Relaxed structures: In2Ga2SSe3

In In2Ga2SSe3, every In atom was replaced by Li, Cu or Tl. Each began in the structure of In2Ga2SSe3, and the atoms and the lattice relaxed within its symmetry.

In2Ga2SSe3 (P3m1), relaxed in PBE+D3(BJ):
{"group": "P3m1", "cell": {"a": 3.856, "c": 16.273}, "sites": [["Ga", "1a", 0, 0, 0.8343], ["Ga", "1c", "2/3", "1/3", 0.1682], ["In", "1a", 0, 0, 0.6733], ["In", "1c", "2/3", "1/3", 0.3297], ["S", "1a", 0, 0, 0.4032], ["Se", "1a", 0, 0, 0.0978], ["Se", "1c", "2/3", "1/3", 0.5886], ["Se", "1c", "2/3", "1/3", 0.9049]]}

Cu2Ga2SSe3 (P3m1), unstable to distortion according to a learned potential, relaxed in PBE+D3(BJ):
{"group": "P3m1", "cell": {"a": 3.948, "c": 12.315}, "sites": [["Cu", "1a", 0, 0, 0.5883], ["Cu", "1c", "2/3", "1/3", 0.4047], ["Ga", "1a", 0, 0, 0.7906], ["Ga", "1c", "2/3", "1/3", 0.2084], ["S", "1a", 0, 0, 0.397], ["Se", "1a", 0, 0, 0.1174], ["Se", "1c", "2/3", "1/3", 0.6096], ["Se", "1c", "2/3", "1/3", 0.884]]}

Tl2Ga2SSe3 (P3m1), relaxed in PBE+D3(BJ):
{"group": "P3m1", "cell": {"a": 3.907, "c": 16.234}, "sites": [["Ga", "1a", 0, 0, 0.8366], ["Ga", "1c", "2/3", "1/3", 0.1656], ["S", "1a", 0, 0, 0.4077], ["Se", "1a", 0, 0, 0.097], ["Se", "1c", "2/3", "1/3", 0.5846], ["Se", "1c", "2/3", "1/3", 0.9057], ["Tl", "1a", 0, 0, 0.6744], ["Tl", "1c", "2/3", "1/3", 0.3284]]}

Li2Ga2SSe3 (P3m1), held on the lattice of In2Ga2SSe3, relaxed in PBE+D3(BJ):
{"group": "P3m1", "cell": {"a": 3.857, "c": 16.268}, "sites": [["Ga", "1a", 0, 0, 0.7271], ["Ga", "1c", "2/3", "1/3", 0.2755], ["Li", "1a", 0, 0, 0.5447], ["Li", "1c", "2/3", "1/3", 0.4459], ["S", "1a", 0, 0, 0.3955], ["Se", "1a", 0, 0, 0.1963], ["Se", "1c", "2/3", "1/3", 0.607], ["Se", "1c", "2/3", "1/3", 0.808]]}
